Relaxed structures: Hf2Ge

In Hf2Ge, every Hf atom was replaced by Zr or Ta. Each began in the structure of Hf2Ge, and the atoms and the lattice relaxed within its symmetry.

Hf2Ge (I4/mcm), relaxed in mBEEF (VASP):
{"group": "I4/mcm", "cell": {"a": 6.534, "c": 5.225}, "sites": [["Ge", "4a", 0, 0, 0.25], ["Hf", "8h", 0.1549, 0.3451, 0.5]]}

Zr2Ge (I4/mcm), relaxed in LDA (GPAW):
{"group": "I4/mcm", "cell": {"a": 6.521, "c": 5.332}, "sites": [["Ge", "4a", 0, 0, 0.25], ["Zr", "8h", 0.1558, 0.3442, 0]]}

Zr2Ge (I4/mcm), relaxed in mBEEF (VASP):
{"group": "I4/mcm", "cell": {"a": 6.633, "c": 5.383}, "sites": [["Ge", "4a", 0, 0, 0.25], ["Zr", "8h", 0.1562, 0.3438, 0.5]]}

Zr2Ge (I4/mcm), relaxed in r2SCAN+SOC (our DFT code):
{"group": "I4/mcm", "cell": {"a": 6.667, "c": 5.408}, "sites": [["Ge", "4a", 0, 0, 0.25], ["Zr", "8h", 0.1562, 0.3438, 0.5]]}

Ta2Ge (I4/mcm), relaxed in mBEEF (VASP):
{"group": "I4/mcm", "cell": {"a": 6.117, "c": 5.225}, "sites": [["Ge", "4a", 0, 0, 0.25], ["Ta", "8h", 0.1608, 0.3392, 0]]}

Ta2Ge (I4/mcm), held on the lattice of Hf2Ge, relaxed in r2SCAN (our DFT code):
{"group": "I4/mcm", "cell": {"a": 6.596, "c": 5.294}, "sites": [["Ge", "4a", 0, 0, 0.25], ["Ta", "8h", 0.1634, 0.3366, 0.5]]}

Ta2Ge (I4/mcm), held on the lattice of Hf2Ge, relaxed in PBEsol (our DFT code):
{"group": "I4/mcm", "cell": {"a": 6.545, "c": 5.262}, "sites": [["Ge", "4a", 0, 0, 0.25], ["Ta", "8h", 0.1623, 0.3377, 0.5]]}

Ta2Ge (I4/mcm), held on the lattice of Hf2Ge, relaxed in LDA (GPAW):
{"group": "I4/mcm", "cell": {"a": 6.487, "c": 5.224}, "sites": [["Ge", "4a", 0, 0, 0.25], ["Ta", "8h", 0.162, 0.338, 0.5]]}

Ta2Ge (I4/mcm), held on the lattice of Hf2Ge, relaxed in mBEEF (VASP):
{"group": "I4/mcm", "cell": {"a": 6.534, "c": 5.225}, "sites": [["Ge", "4a", 0, 0, 0.25], ["Ta", "8h", 0.1637, 0.3363, 0.5]]}

Ta2Ge (I4/mcm), held on the lattice of Hf2Ge, relaxed in r2SCAN+SOC (our DFT code):
{"group": "I4/mcm", "cell": {"a": 6.592, "c": 5.291}, "sites": [["Ge", "4a", 0, 0, 0.25], ["Ta", "8h", 0.1626, 0.3374, 0.5]]}

Ta2Ge (I4/mcm), held on the lattice of Hf2Ge, relaxed in HSE06 (our DFT code):
{"group": "I4/mcm", "cell": {"a": 6.634, "c": 5.272}, "sites": [["Ge", "4a", 0, 0, 0.25], ["Ta", "8h", 0.1647, 0.3353, 0.5]]}
